Relaxed structures: MgCo4Ge6

Films of MgCo4Ge6 were cut with (001) or (100) faces. Each has the bulk's composition, and bare surfaces. Indices refer to the conventional cell of the ordered crystal (I-42m). The in-plane lattice was held at the bulk's, and all atoms relaxed.

MgCo4Ge6 (I-42m), relaxed in r2SCAN:
{"group": "I-42m", "cell": {"a": 6.103, "c": 8.598}, "sites": [["Co", "8i", 0.1809, 0.1809, 0.4214], ["Ge", "4c", 0, 0.5, 0], ["Ge", "8i", 0.1657, 0.1657, 0.7058], ["Mg", "2a", 0, 0, 0]]}

MgCo4Ge6 (I-42m), relaxed in PBEsol:
{"group": "I-42m", "cell": {"a": 6.081, "c": 8.59}, "sites": [["Co", "8i", 0.1794, 0.1794, 0.4217], ["Ge", "4c", 0, 0.5, 0], ["Ge", "8i", 0.168, 0.168, 0.7064], ["Mg", "2a", 0, 0, 0]]}

The (001) surface of MgCo4Ge6 (I-42m), 12.9 Å film, relaxed in r2SCAN:
33
Lattice="6.1037 0 0 0 6.1037 0 0 0 25.1372" pbc="T T F"
Ge 5.135 0.968 6.363
Ge 0.968 5.135 6.363
Co 1.004 1.004 7.706
Co 5.1 5.1 7.706
Mg 3.052 3.052 7.917
Ge 3.052 0 8.033
Ge 0 3.052 8.033
Co 4.974 1.13 8.947
Co 1.13 4.974 8.947
Ge 1.021 1.021 10.03
Ge 5.082 5.082 10.03
Ge 4.048 2.056 10.748
Ge 2.056 4.048 10.748
Co 1.962 1.962 11.906
Co 4.141 4.141 11.906
Mg 0 0 12.569
Ge 3.052 0 12.569
Ge 0 3.052 12.569
Co 4.141 1.962 13.232
Co 1.962 4.141 13.232
Ge 2.056 2.056 14.389
Ge 4.048 4.048 14.389
Ge 5.082 1.021 15.108
Ge 1.021 5.082 15.108
Co 1.13 1.13 16.191
Co 4.974 4.974 16.191
Ge 3.052 0 17.104
Ge 0 3.052 17.104
Mg 3.052 3.052 17.22
Co 5.1 1.004 17.431
Co 1.004 5.1 17.431
Ge 0.968 0.968 18.774
Ge 5.135 5.135 18.774

The (001) surface of MgCo4Ge6 (I-42m), 12.9 Å film, relaxed in PBEsol:
33
Lattice="6.0809 0 0 0 6.0809 0 0 0 25.1372" pbc="T T F"
Ge 5.108 0.973 6.364
Ge 0.973 5.108 6.364
Co 1.013 1.013 7.694
Co 5.068 5.068 7.694
Mg 3.04 3.04 7.891
Ge 3.04 0 8.038
Ge 0 3.04 8.038
Co 4.989 1.092 8.957
Co 1.092 4.989 8.957
Ge 1.054 1.054 10.025
Ge 5.027 5.027 10.025
Ge 4.053 2.028 10.745
Ge 2.028 4.053 10.745
Co 1.97 1.97 11.903
Co 4.111 4.111 11.903
Mg 0 0 12.569
Ge 3.04 0 12.569
Ge 0 3.04 12.569
Co 4.111 1.97 13.234
Co 1.97 4.111 13.234
Ge 2.028 2.028 14.392
Ge 4.053 4.053 14.392
Ge 5.027 1.054 15.112
Ge 1.054 5.027 15.112
Co 1.092 1.092 16.18
Co 4.989 4.989 16.18
Ge 3.04 0 17.099
Ge 0 3.04 17.099
Mg 3.04 3.04 17.247
Co 5.068 1.013 17.444
Co 1.013 5.068 17.444
Ge 0.973 0.973 18.773
Ge 5.108 5.108 18.773

The (100) surface of MgCo4Ge6 (I-42m), 9.1 Å film, spin-polarized, relaxed in r2SCAN:
33
Lattice="6.1037 0 0 0 8.5976 0 0 0 21.2637" pbc="T T F"
Co 4.088 0.564 6.6
Ge 2.158 1.939 6.554
Ge 3.946 6.658 6.554
Co 2.016 8.033 6.6
Ge 0 4.299 7.465
Ge 0 0 7.616
Mg 3.052 4.299 7.666
Ge 4.075 1.817 8.577
Ge 2.029 6.78 8.577
Co 1.967 0.667 8.7
Co 4.136 7.931 8.7
Ge 1.015 2.542 9.548
Co 5.024 3.639 9.546
Co 1.079 4.959 9.546
Ge 5.089 6.056 9.548
Mg 0 0 10.632
Ge 3.052 0 10.632
Ge 3.052 4.299 10.632
Ge 5.089 2.542 11.716
Co 1.079 3.639 11.718
Co 5.024 4.959 11.718
Ge 1.015 6.056 11.716
Co 4.136 0.667 12.564
Co 1.967 7.931 12.564
Ge 2.029 1.817 12.686
Ge 4.075 6.78 12.686
Ge 0 0 13.648
Mg 3.052 4.299 13.598
Ge 0 4.299 13.799
Co 2.016 0.564 14.663
Ge 3.946 1.939 14.71
Ge 2.158 6.658 14.71
Co 4.088 8.033 14.663

The (100) surface of MgCo4Ge6 (I-42m), 9.1 Å film, spin-polarized, relaxed in PBEsol:
33
Lattice="6.0809 0 0 0 8.5901 0 0 0 21.2637" pbc="T T F"
Co 4.063 0.578 6.634
Ge 2.088 1.844 6.576
Ge 3.993 6.746 6.576
Co 2.017 8.012 6.634
Ge 0 0 7.542
Ge 0 4.295 7.457
Mg 3.04 4.295 7.677
Ge 4.09 1.797 8.597
Ge 1.991 6.793 8.597
Co 1.957 0.663 8.71
Co 4.124 7.927 8.71
Ge 1.028 2.541 9.545
Ge 5.053 6.05 9.545
Co 5.009 3.637 9.551
Co 1.072 4.953 9.551
Mg 0 0 10.632
Ge 3.04 0 10.632
Ge 3.04 4.295 10.632
Ge 5.053 2.541 11.718
Co 1.072 3.637 11.713
Co 5.009 4.953 11.713
Ge 1.028 6.05 11.718
Co 4.124 0.663 12.554
Co 1.957 7.927 12.554
Ge 1.991 1.797 12.666
Ge 4.09 6.793 12.666
Mg 3.04 4.295 13.587
Ge 0 0 13.722
Ge 0 4.295 13.807
Co 2.017 0.578 14.629
Co 4.063 8.012 14.629
Ge 3.993 1.844 14.688
Ge 2.088 6.746 14.688
